Relaxed structures: Sr3Pd7In2

One point defect at a time was put into Sr3Pd7In2: Pd vacancy (6-fold site); In vacancy. The perfect cell has 36 atoms. Its lattice was held, and the atoms relaxed.

Sr3Pd7In2 (C2/m), relaxed in r2SCAN:
{"group": "C2/m", "cell": {"a": 9.95, "b": 5.745, "c": 9.318, "beta": 110.85}, "sites": [["In", "4i", 0.1678, 0.5, 0.0024], ["Pd", "2d", 0, 0.5, 0.5], ["Pd", "4i", 0.0811, 0.5, 0.2459], ["Pd", "8j", 0.1675, 0.2514, 0.7537], ["Sr", "2a", 0, 0, 0], ["Sr", "4i", 0.1401, 0, 0.4204]]}

Sr3Pd7In2 (C2/m), relaxed in PBEsol:
{"group": "C2/m", "cell": {"a": 9.843, "b": 5.683, "c": 9.246, "beta": 110.79}, "sites": [["In", "4i", 0.1674, 0.5, 0.0014], ["Pd", "2d", 0, 0.5, 0.5], ["Pd", "4i", 0.0819, 0.5, 0.2472], ["Pd", "8j", 0.1673, 0.2508, 0.7525], ["Sr", "2a", 0, 0, 0], ["Sr", "4i", 0.1401, 0, 0.4203]]}

A neutral Pd vacancy (6-fold site) in Sr3Pd7In2 (C2/m), 36-atom cell, relaxed in r2SCAN:
{"group": "C2/m", "cell": {"a": 9.95, "b": 17.234, "c": 9.318, "beta": 110.85}, "sites": [["In", "4i", 0.1689, 0, 0.003], ["In", "8j", 0.1674, 0.3332, 0.0025], ["Pd", "4h", 0, 0.3337, 0.5], ["Pd", "4i", 0.0794, 0, 0.2445], ["Pd", "8j", 0.0819, 0.3342, 0.2468], ["Pd", "8j", 0.1669, 0.2499, 0.7533], ["Pd", "8j", 0.167, 0.0826, 0.7538], ["Pd", "8j", 0.1686, 0.4159, 0.7536], ["Sr", "2b", 0, 0.5, 0], ["Sr", "4g", 0, 0.1668, 0], ["Sr", "4i", 0.1378, 0.5, 0.4185], ["Sr", "8j", 0.1401, 0.1677, 0.4183]]}

A neutral Pd vacancy (6-fold site) in Sr3Pd7In2 (C2/m), 36-atom cell, relaxed in PBEsol:
{"group": "C2/m", "cell": {"a": 9.843, "b": 17.049, "c": 9.246, "beta": 110.79}, "sites": [["In", "4i", 0.1685, 0, 0.0021], ["In", "8j", 0.1672, 0.3333, 0.0017], ["Pd", "4h", 0, 0.3336, 0.5], ["Pd", "4i", 0.0802, 0, 0.246], ["Pd", "8j", 0.0826, 0.3341, 0.248], ["Pd", "8j", 0.1666, 0.0827, 0.7525], ["Pd", "8j", 0.1668, 0.2498, 0.7521], ["Pd", "8j", 0.1683, 0.4162, 0.7522], ["Sr", "2b", 0, 0.5, 0], ["Sr", "4g", 0, 0.1669, 0], ["Sr", "4i", 0.138, 0.5, 0.4185], ["Sr", "8j", 0.14, 0.1676, 0.4183]]}

A neutral In vacancy in Sr3Pd7In2 (C2/m), 36-atom cell, relaxed in r2SCAN:
35
Lattice="2.8723 -1.6584 -8.7081 -8.6171 -4.9751 0 -8.6171 4.9751 0" pbc="T T T"
In -2.869 -4.724 -8.682
In -5.961 -0.129 -8.682
In 0.203 -0.117 -8.7
Sr -5.266 3.04 -8.699
Pd -11.488 -1.675 -6.605
Pd -4.293 0.836 -6.605
Pd -1.458 0.842 -6.604
Pd -4.33 -4.162 -6.532
Pd -7.18 -4.134 -6.537
Pd -5.727 -1.688 -6.527
Pd -0.01 -1.665 -6.537
Pd -10.019 0.828 -6.527
Pd -7.177 0.856 -6.532
Sr -8.598 -1.654 -5.106
Sr -2.867 -1.677 -5.106
Sr -5.76 3.326 -5.054
Pd -2.885 1.666 -4.39
Pd -5.747 -3.342 -4.32
Pd -8.597 1.673 -4.32
Sr -11.472 -0.013 -3.663
Sr -5.725 -0.009 -3.663
Sr -0.035 0.02 -3.644
Pd -10.066 -2.473 -2.179
Pd -7.19 -2.496 -2.155
Pd -4.297 -2.503 -2.161
Pd -8.598 -0.002 -2.161
Pd -2.891 0.004 -2.179
Pd -10.051 2.499 -2.155
Pd -14.366 -0.033 -2.081
Pd -7.154 2.508 -2.081
Pd -4.332 2.501 -2.117
In -8.624 -1.662 -0.014
In -2.873 -1.65 -0.014
Sr -11.976 -0.276 -0.027
Sr -5.749 0.559 -0.027

A neutral In vacancy in Sr3Pd7In2 (C2/m), 36-atom cell, relaxed in PBEsol:
35
Lattice="2.8414 -1.6405 -8.6441 -8.5243 -4.9215 0 -8.5243 4.9215 0" pbc="T T T"
In -2.837 -4.709 -8.624
In -5.865 -0.11 -8.624
In 0.169 -0.098 -8.641
Sr -5.263 3.039 -8.635
Pd -11.365 -1.664 -6.563
Pd -4.242 0.831 -6.563
Pd -1.448 0.836 -6.56
Pd -7.106 -4.094 -6.482
Pd -4.278 -4.116 -6.478
Pd -5.669 -1.664 -6.469
Pd -0.007 -1.642 -6.482
Pd -9.917 0.82 -6.469
Pd -7.099 0.841 -6.478
Sr -8.514 -1.64 -5.058
Sr -2.837 -1.65 -5.058
Sr -5.69 3.285 -5.012
Pd -2.859 1.65 -4.358
Pd -5.685 -3.313 -4.288
Pd -8.498 1.659 -4.288
Sr -11.354 -0.013 -3.641
Sr -5.666 -0.004 -3.641
Sr -0.027 0.016 -3.624
Pd -4.251 -2.473 -2.152
Pd -9.956 -2.448 -2.169
Pd -8.508 -0.004 -2.152
Pd -2.858 0.003 -2.169
Pd -7.113 -2.468 -2.147
Pd -14.21 -0.037 -2.062
Pd -9.944 2.472 -2.147
Pd -7.073 2.481 -2.062
Pd -4.288 2.476 -2.098
In -8.531 -1.643 -0.006
In -2.842 -1.633 -0.006
Sr -11.79 -0.24 -0.025
Sr -5.688 0.488 -0.025
